Monoclinic C8H8BrNTe2 from first principles

C8H8BrNTe2 was built from C8H8BrNO2 (P21) by replacing O by Te.

The DFT code relaxed the cell in rVV10, with the DFT code's soft PAW datasets, plane waves to 420 eV, Gaussian smearing of 0.1 eV.

Computing times, on virtual CPUs of a shared AMD EPYC server
Method | k-points | One run
rVV10 | 8×4×3 | 2.2 min on 2 CPUs
HSE06+D3(BJ) | 8×4×3 | 3.1 min on 12 CPUs
One run is the wall time to compute the 40-atom cell from scratch, at fixed geometry with those k-points, plus any analysis of its bands, orbitals and charges, which differs between methods.

An atom moved by 1.8 Å as the cell relaxed, so its bonds may not be those that it was built with. The formation energy's elemental references include the Br2 molecule and diamond-cubic C. The density of states is a broadened average over interpolated bands, and can be 20% or more from the value at the Fermi level itself.

data_C8H8BrNTe2
_symmetry_space_group_name_H-M 'P21'
_symmetry_Int_Tables_number 4
_cell_length_a 3.841
_cell_length_b 9.928
_cell_length_c 13.76
_cell_angle_alpha 90
_cell_angle_beta 97.97
_cell_angle_gamma 90
loop_
_atom_site_label
_atom_site_fract_x
_atom_site_fract_y
_atom_site_fract_z
H1 0.6363 0.0493 0.5548
H2 0.1793 0.8981 0.4792
H3 0.5508 0.1949 0.4847
H4 0.8803 0.057 0.3561
H5 0.2735 0.2353 0.8538
H6 0.4018 0.296 0.0628
H7 0.0279 0.819 0.0063
H8 0.0192 0.2768 0.1235
C1 0.1396 0.7252 0.3836
C2 0.0881 0.8631 0.4048
C3 0.0811 0.4522 0.6634
C4 0.2076 0.4029 0.7571
C5 0.158 0.2705 0.7816
C6 0.0234 0.6753 0.2855
C7 0.0944 0.5428 0.2492
C8 0.1327 0.33 0.0654
N1 0.6995 0.1468 0.5413
Te1 0.1524 0.3626 0.3253
Te2 0.1321 0.5426 0.0958
Br1 0.537 0.0207 0.1468

In rVV10 it is unstable against its elements.

Formation energy (eV/atom): rVV10 gives 0.038
Volume per atom (Å³): rVV10 gives 12.99
Density of states within 0.4 eV of E_F (states/eV per atom): rVV10 gives 0.10

It has no band gap in rVV10, and the states at the Fermi level are mainly C p and Te p. r2SCAN+D3(BJ) in a DFT program has no result, as its relaxation didn't settle in 14 steps.